Relaxed structures from a DFT study of Au on Ga's site in GaAs (F-43m)

They can include metastable forms and reference structures, such as a clean host or a free molecule. Learned potentials proposed many of the starting structures, and made any amorphous part.

A periodic cell (As27AuGa26, charge -1, atomic moments summing to 0.6 μB), relaxed in HSE06:
54
Lattice="-8.502 0 8.502 0 8.502 8.502 -8.502 8.502 0" pbc="T T T"
Ga -11.291 8.497 2.794
As -4.247 4.248 4.247
As -7.074 7.082 4.234
As -9.901 9.921 4.234
Ga -5.67 5.67 5.672
Ga -8.493 8.495 5.654
Ga -11.339 11.316 5.661
As -7.08 4.234 7.083
As -9.913 7.085 7.085
As -4.229 7.082 7.076
As -12.768 9.919 7.096
As -7.074 9.915 7.078
As -9.922 12.74 7.075
Au -8.497 0.063 8.5
Ga -8.498 5.654 8.499
Ga -11.345 8.495 8.504
Ga -5.651 8.494 8.494
Ga -14.177 11.338 8.547
Ga -8.498 11.333 8.498
Ga -11.323 14.165 8.508
As -9.913 4.234 9.916
As -12.766 7.083 9.921
As -7.081 7.085 9.915
As -9.919 9.916 9.92
As -4.227 9.919 9.902
As -7.074 12.741 9.923
As -12.746 12.761 9.918
As -9.891 15.529 9.902
As -15.556 9.937 9.952
Ga -11.327 5.67 11.323
Ga -14.175 8.542 11.326
Ga -8.503 8.495 11.343
Ga -16.954 11.341 11.326
Ga -11.342 11.337 11.346
Ga -5.658 11.317 11.334
Ga -14.161 14.174 11.338
Ga -8.507 14.162 11.331
As -9.921 7.081 12.763
As -12.747 9.905 12.752
As -7.093 9.92 12.764
As -15.579 12.761 12.752
As -9.914 12.758 12.751
As -12.746 15.607 12.752
Ga -11.32 8.542 14.175
Ga -14.152 11.337 14.157
Ga -8.542 11.337 14.176
Ga -16.992 14.162 14.169
Ga -11.335 14.17 14.164
Ga -14.206 16.998 14.204
As -9.939 9.935 15.551
As -12.748 12.759 15.586
As -15.605 15.528 15.599
Ga -11.317 11.335 16.953
Ga -14.175 14.165 16.99

A periodic cell (As27AuGa26, charge -2), relaxed in HSE06:
54
Lattice="-8.502 0 8.502 0 8.502 8.502 -8.502 8.502 0" pbc="T T T"
Ga -5.671 2.842 2.831
As -7.084 7.09 4.238
As -9.915 9.927 4.243
As -4.244 4.264 4.258
Ga -5.672 5.687 5.683
Ga -8.496 8.508 5.661
Ga -11.32 11.343 5.684
As -7.073 4.235 7.091
As -9.912 7.084 7.092
As -4.223 7.087 7.098
As -12.761 9.927 7.089
As -7.074 9.927 7.091
As -9.911 12.786 7.094
Au -8.497 0.088 8.504
Ga -8.493 5.652 8.511
Ga -11.342 8.508 8.508
Ga -5.645 8.507 8.51
Ga -8.496 11.36 8.509
Ga -14.17 11.329 8.561
Ga -11.3 14.202 8.568
As -9.913 4.235 9.93
As -12.766 7.09 9.92
As -7.073 7.085 9.931
As -9.912 9.927 9.931
As -4.227 9.926 9.933
As -12.739 12.761 9.917
As -7.079 12.786 9.924
As -9.905 15.611 9.925
As -15.555 9.946 9.951
Ga -11.321 5.687 11.332
Ga -14.181 8.55 11.325
Ga -16.946 11.327 11.334
Ga -8.552 14.201 11.316
Ga -11.315 16.958 11.332
Ga -8.493 8.507 11.36
Ga -11.341 11.345 11.363
Ga -14.155 14.156 11.352
As -9.907 7.087 12.781
As -12.745 9.9 12.761
As -7.07 9.925 12.777
As -15.59 12.76 12.765
As -9.895 12.758 12.76
As -12.743 15.59 12.762
Ga -11.311 8.549 14.195
Ga -14.146 11.345 14.163
Ga -8.542 11.324 14.188
Ga -16.939 14.201 14.205
Ga -11.334 14.153 14.172
Ga -14.174 16.957 14.19
As -9.937 9.947 15.568
As -12.747 12.759 15.609
As -15.582 15.61 15.597
Ga -11.319 11.326 16.963
Ga -14.19 14.202 16.953

A periodic cell (As27AuGa26), relaxed in HSE06:
54
Lattice="-8.502 0 8.502 0 8.502 8.502 -8.502 8.502 0" pbc="T T T"
Ga -5.668 5.655 0.019
Ga -2.775 0.036 2.781
Ga -5.655 2.811 2.842
Ga -8.477 5.646 2.851
As -7.07 7.086 4.245
As -9.892 9.923 4.241
As -4.253 4.244 4.251
Ga -5.728 0.035 5.719
Ga -2.849 2.812 5.657
Ga -0.027 5.647 5.651
Ga -11.336 5.691 5.671
Ga -5.668 5.67 5.673
Ga -8.491 8.496 5.663
As -7.087 4.245 7.088
As -9.915 7.097 7.092
As -4.236 7.089 7.072
As -12.772 9.92 7.111
As -7.076 9.917 7.079
As -9.929 12.718 7.075
Au -8.496 0.046 8.508
Ga -8.502 5.669 8.501
Ga -2.835 5.656 8.479
Ga -11.348 8.497 8.513
Ga -5.658 8.496 8.492
Ga -8.501 11.323 8.502
Ga -14.184 11.358 8.541
As -9.916 4.246 9.916
As -12.769 7.088 9.931
As -7.088 7.095 9.914
As -9.927 9.918 9.925
As -4.232 9.92 9.892
As -7.075 12.72 9.929
As -12.752 12.768 9.931
As -9.876 15.484 9.898
As -15.568 9.931 9.959
Ga -11.338 5.67 11.329
Ga -5.665 5.696 11.335
Ga -14.176 8.547 11.336
Ga -8.512 8.497 11.341
Ga -11.345 11.338 11.346
Ga -16.966 11.367 11.333
As -9.933 7.085 12.757
As -12.75 9.913 12.756
As -7.111 9.924 12.763
As -15.568 12.768 12.753
As -9.932 12.766 12.755
As -12.75 15.62 12.756
Ga -11.325 8.547 14.172
Ga -14.157 11.339 14.163
Ga -8.541 11.36 14.177
As -9.932 9.927 15.555
As -12.749 12.767 15.579
As -15.631 15.485 15.609
Ga -11.318 11.353 16.963

A periodic cell (As27AuGa26, charge +2), relaxed in DD-RSH-CAM:
54
Lattice="-8.502 0 8.502 0 8.502 8.502 -8.502 8.502 0" pbc="T T T"
Ga -5.676 5.679 0.022
Ga -2.873 0.062 2.847
Ga -0.015 2.82 2.834
Ga -5.678 2.851 2.827
Ga -2.828 5.631 2.812
Ga -8.488 5.677 2.832
Ga -5.605 8.427 2.886
As -4.258 4.242 4.244
As -7.092 7.063 4.27
As -9.926 9.912 4.264
Ga -5.665 0.055 5.639
Ga -2.91 8.445 5.583
Ga -2.841 2.85 5.663
Ga -5.684 5.639 5.67
Ga -11.335 5.672 5.67
Ga -0.041 5.684 5.662
Ga -8.507 8.498 5.668
Ga -5.681 11.324 5.67
As -7.113 4.215 7.095
As -9.923 7.078 7.08
As -4.285 7.066 7.073
As -12.743 9.909 7.078
As -7.098 9.913 7.08
As -9.922 12.751 7.087
Au -8.524 0.148 8.492
Ga -5.672 2.817 8.48
Ga -8.506 5.672 8.496
Ga -2.846 5.681 8.466
Ga -11.334 8.497 8.495
Ga -5.681 8.499 8.491
Ga -8.509 11.331 8.496
Ga -2.844 11.319 8.495
As -9.904 4.21 9.887
As -12.727 7.057 9.908
As -7.094 7.083 9.907
As -9.924 9.91 9.908
As -4.282 9.918 9.904
As -12.76 12.738 9.937
As -7.103 12.751 9.905
As -9.955 15.587 9.947
As -15.49 9.823 10.025
Ga -5.687 5.676 11.322
Ga -8.51 8.496 11.323
Ga -11.333 11.32 11.325
As -9.931 7.061 12.714
As -12.77 9.924 12.737
As -7.099 9.915 12.725
As -9.944 12.746 12.738
As -12.764 15.557 12.748
As -15.578 12.745 12.755
Ga -8.509 11.324 14.156
As -10.035 9.839 15.46
As -12.767 12.744 15.563
As -15.572 15.586 15.561

A periodic cell (As27AuGa26, charge +1, atomic moments summing to 0.6 μB), relaxed in DD-RSH-CAM:
54
Lattice="-8.502 0 8.502 0 8.502 8.502 -8.502 8.502 0" pbc="T T T"
Ga -5.662 5.667 0.016
Ga -2.829 0.035 2.829
Ga -5.662 2.837 2.834
Ga -8.486 5.665 2.837
Ga -5.642 8.494 2.851
As -4.243 4.247 4.244
As -7.081 7.08 4.253
As -9.911 9.915 4.255
Ga -5.676 0.037 5.674
Ga -8.5 2.84 5.673
Ga -2.835 2.839 5.662
Ga -11.326 5.664 5.674
Ga -5.658 5.673 5.66
Ga -0.017 5.668 5.662
Ga -8.497 8.501 5.666
As -7.079 4.25 7.082
As -9.912 7.083 7.082
As -4.25 7.083 7.083
As -12.743 9.914 7.089
As -7.078 9.918 7.08
As -9.916 12.741 7.084
Au -8.504 0.101 8.493
Ga -11.323 2.832 8.498
Ga -5.669 2.837 8.489
Ga -8.495 5.673 8.496
Ga -2.834 5.669 8.482
Ga -11.326 8.501 8.499
Ga -5.666 8.502 8.498
Ga -8.497 11.332 8.498
As -9.908 4.245 9.907
As -12.739 7.08 9.913
As -7.081 7.084 9.913
As -9.915 9.92 9.916
As -4.249 9.915 9.908
As -12.751 12.742 9.931
As -7.081 12.742 9.917
As -9.915 15.544 9.933
As -15.517 9.894 9.985
Ga -8.507 2.834 11.326
Ga -11.326 5.67 11.329
Ga -5.674 5.669 11.329
Ga -8.496 8.503 11.329
Ga -11.332 11.327 11.341
As -9.912 7.084 12.743
As -7.089 9.918 12.747
As -15.577 12.742 12.749
As -12.748 9.907 12.753
As -9.918 12.747 12.751
As -12.751 15.568 12.755
Ga -11.341 8.504 14.156
Ga -14.162 11.33 14.166
As -9.969 9.908 15.516
As -12.747 12.744 15.581
As -15.573 15.54 15.58

A periodic cell (As27AuGa26, atomic moments summing to 1.3 μB), relaxed in DD-RSH-CAM:
54
Lattice="-8.502 0 8.502 0 8.502 8.502 -8.502 8.502 0" pbc="T T T"
Ga -5.671 5.668 0.009
Ga -2.834 0.014 2.833
Ga -5.668 2.831 2.836
Ga -8.501 5.669 2.835
Ga -5.646 8.495 2.851
As -4.249 4.25 4.249
As -9.916 9.923 4.25
As -7.084 7.083 4.253
Ga -5.678 0.009 5.677
Ga -2.837 2.833 5.667
Ga -11.333 5.663 5.672
Ga -5.667 5.671 5.667
Ga -0.013 5.67 5.671
Ga -8.502 8.503 5.664
As -7.084 4.248 7.084
As -9.916 7.086 7.084
As -4.252 7.085 7.084
As -12.754 9.919 7.088
As -7.085 9.922 7.085
As -9.923 12.752 7.088
Au -8.509 0.138 8.499
Ga -5.672 2.832 8.502
Ga -8.498 5.668 8.498
Ga -2.835 5.672 8.496
Ga -11.336 8.501 8.501
Ga -5.665 8.504 8.502
Ga -8.503 11.336 8.504
As -9.912 4.242 9.911
As -12.746 7.08 9.92
As -7.084 7.086 9.917
As -9.919 9.919 9.921
As -4.248 9.924 9.915
As -12.752 12.75 9.928
As -7.086 12.753 9.924
As -9.927 15.567 9.938
As -15.51 9.912 9.994
Ga -8.495 2.83 11.327
Ga -11.328 5.663 11.33
Ga -5.672 5.668 11.335
Ga -8.499 8.502 11.338
Ga -11.337 11.33 11.344
As -9.92 7.084 12.749
As -12.752 9.909 12.756
As -7.087 9.921 12.757
As -15.585 12.753 12.757
As -9.918 12.753 12.752
As -12.754 15.581 12.757
Ga -11.345 8.505 14.158
Ga -14.165 11.333 14.168
Ga -8.51 11.336 14.174
As -9.984 9.926 15.509
As -12.755 12.753 15.589
As -15.577 15.561 15.583
Ga -11.326 11.33 16.99

A periodic cell (As27AuGa26, charge -1, atomic moments summing to 0.7 μB), relaxed in DD-RSH-CAM:
54
Lattice="-8.502 0 8.502 0 8.502 8.502 -8.502 8.502 0" pbc="T T T"
As -4.245 4.248 4.249
As -7.079 7.083 4.244
As -9.913 9.914 4.24
Ga -5.686 0.003 5.687
Ga -5.668 5.671 5.669
Ga -8.498 8.498 5.661
Ga -11.33 11.331 5.664
As -7.08 4.248 7.083
As -9.917 7.085 7.082
As -4.241 7.083 7.081
As -12.756 9.923 7.089
As -7.078 9.918 7.081
As -9.916 12.75 7.077
Au -8.493 0.065 8.496
Ga -8.499 5.664 8.499
Ga -11.337 8.502 8.501
Ga -5.659 8.498 8.499
Ga -14.183 11.334 8.526
Ga -8.497 11.339 8.499
Ga -11.329 14.17 8.504
As -9.914 4.244 9.916
As -12.755 7.086 9.921
As -7.08 7.085 9.918
As -9.916 9.922 9.919
As -4.236 9.916 9.912
As -12.75 12.754 9.907
As -7.075 12.751 9.919
As -9.899 15.533 9.905
As -15.548 9.936 9.955
Ga -11.328 5.67 11.33
Ga -14.176 8.526 11.331
Ga -8.499 8.501 11.339
Ga -16.978 11.324 11.318
Ga -11.34 11.34 11.343
Ga -5.661 11.331 11.331
Ga -14.17 14.156 11.334
Ga -8.505 14.171 11.331
Ga -11.308 16.991 11.307
As -15.595 12.747 12.747
As -9.917 7.085 12.757
As -12.746 9.902 12.751
As -7.085 9.924 12.757
As -9.902 12.753 12.752
As -12.75 15.584 12.752
Ga -11.327 8.527 14.176
Ga -14.158 11.334 14.158
Ga -8.524 11.333 14.182
Ga -16.99 14.17 14.166
Ga -11.332 14.155 14.169
As -9.943 9.935 15.545
As -12.744 12.746 15.597
As -15.588 15.534 15.588
Ga -11.313 11.322 16.975
Ga -14.165 14.17 16.993

A periodic cell (As27AuGa26, charge -2), relaxed in DD-RSH-CAM:
54
Lattice="-8.502 0 8.502 0 8.502 8.502 -8.502 8.502 0" pbc="T T T"
Ga -5.667 2.834 2.833
As -7.077 7.088 4.247
As -9.917 9.926 4.244
As -4.244 4.257 4.258
Ga -11.334 5.663 5.67
Ga -5.666 5.679 5.682
Ga -8.496 8.507 5.662
Ga -11.323 11.34 5.68
As -7.076 4.243 7.091
As -9.912 7.093 7.094
As -4.227 7.088 7.097
As -12.758 9.929 7.087
As -7.08 9.925 7.094
As -9.914 12.783 7.096
Au -8.485 0.092 8.504
Ga -8.498 5.662 8.508
Ga -11.344 8.508 8.511
Ga -5.651 8.507 8.507
Ga -14.172 11.335 8.545
Ga -8.498 11.355 8.51
Ga -11.305 14.205 8.562
As -9.913 4.238 9.929
As -12.76 7.086 9.929
As -7.08 7.093 9.926
As -9.913 9.926 9.927
As -4.226 9.925 9.93
As -12.744 12.764 9.915
As -7.077 12.778 9.93
As -9.898 15.601 9.933
As -15.541 9.954 9.961
Ga -11.323 5.677 11.338
Ga -14.175 8.54 11.335
Ga -16.958 11.327 11.332
Ga -14.162 14.165 11.345
Ga -8.537 14.193 11.33
Ga -11.313 16.964 11.326
Ga -8.5 8.508 11.355
Ga -11.342 11.346 11.353
As -9.91 7.087 12.78
As -12.745 9.908 12.764
As -7.072 9.927 12.775
As -15.592 12.762 12.761
As -9.901 12.76 12.762
As -12.744 15.595 12.757
Ga -11.318 8.544 14.192
Ga -14.156 11.344 14.167
Ga -8.534 11.332 14.185
Ga -16.951 14.197 14.203
Ga -14.172 16.969 14.184
As -9.936 9.95 15.563
As -12.743 12.758 15.607
As -15.566 15.595 15.594
Ga -11.317 11.326 16.968
Ga -14.179 14.189 16.972

A periodic cell (As27AuGa26), relaxed in DD-RSH-CAM:
54
Lattice="-8.502 0 8.502 0 8.502 8.502 -8.502 8.502 0" pbc="T T T"
Ga -2.797 0.024 2.795
Ga -5.663 2.835 2.832
Ga -8.489 5.661 2.841
As -9.909 9.916 4.247
As -4.251 4.248 4.25
As -7.08 7.084 4.25
Ga -5.703 0.039 5.702
Ga -8.527 2.847 5.682
Ga -2.833 2.837 5.663
Ga -11.333 5.667 5.676
Ga -5.67 5.671 5.671
Ga -8.5 8.498 5.666
As -7.086 4.251 7.088
As -9.92 7.093 7.089
As -4.248 7.085 7.082
As -12.758 9.928 7.099
As -7.082 9.918 7.083
As -9.918 12.742 7.08
Au -8.496 0.053 8.505
Ga -5.685 2.844 8.526
Ga -14.162 5.67 8.509
Ga -8.503 5.672 8.502
Ga -2.837 5.664 8.489
Ga -11.34 8.506 8.506
Ga -5.666 8.499 8.5
Ga -8.499 11.336 8.501
As -9.917 4.248 9.917
As -12.757 7.09 9.927
As -7.087 7.091 9.919
As -9.921 9.924 9.922
As -4.244 9.918 9.906
As -7.077 12.744 9.918
As -12.756 12.757 9.923
As -9.887 15.503 9.9
As -15.561 9.927 9.963
Ga -8.485 2.841 11.328
Ga -11.333 5.672 11.334
Ga -5.676 5.67 11.335
Ga -14.177 8.527 11.339
Ga -8.502 8.506 11.338
Ga -11.342 11.338 11.345
As -9.923 7.09 12.754
As -12.75 9.906 12.755
As -7.097 9.93 12.757
As -15.586 12.751 12.751
As -9.919 12.758 12.756
As -12.753 15.59 12.756
Ga -8.51 5.665 14.157
Ga -11.334 8.527 14.175
Ga -14.163 11.332 14.164
As -9.941 9.924 15.549
As -12.749 12.75 15.589
As -15.613 15.508 15.6
Ga -11.318 11.335 16.982
